Relaxed structures: TiO2

Biaxial strain was applied to TiO2 in the (001) plane. Positive strain is tensile. The atoms and the rest of the lattice relaxed, so that the only stress is the imposed one.

TiO2 (P42/mnm), -1.5% biaxial strain in the (001) plane, relaxed in PBEsol (GPAW):
{"group": "P4_2/mnm", "cell": {"a": 4.529, "c": 2.978}, "sites": [["O", "4g", 0.196, 0.804, 0], ["Ti", "2b", 0, 0, 0.5]]}

TiO2 (P42/mnm), -0.75% biaxial strain in the (001) plane, relaxed in PBEsol (GPAW):
{"group": "P4_2/mnm", "cell": {"a": 4.564, "c": 2.962}, "sites": [["O", "4g", 0.1959, 0.8041, 0], ["Ti", "2b", 0, 0, 0.5]]}

TiO2 (P42/mnm), +0.75% biaxial strain in the (001) plane, relaxed in PBEsol (GPAW):
{"group": "P4_2/mnm", "cell": {"a": 4.633, "c": 2.933}, "sites": [["O", "4g", 0.1953, 0.8046, 0], ["Ti", "2b", 0, 0, 0.5]]}

TiO2 (P42/mnm), +1.5% biaxial strain in the (001) plane, relaxed in PBEsol (GPAW):
{"group": "P4_2/mnm", "cell": {"a": 4.667, "c": 2.92}, "sites": [["O", "4g", 0.1949, 0.8051, 0], ["Ti", "2b", 0, 0, 0.5]]}

TiO2 (P42/mnm), +1.5% biaxial strain in the (001) plane, other dimensions held, relaxed in PBEsol (GPAW):
{"group": "P4_2/mnm", "cell": {"a": 4.667, "c": 2.947}, "sites": [["O", "4g", 0.1945, 0.8055, 0], ["Ti", "2b", 0, 0, 0.5]]}
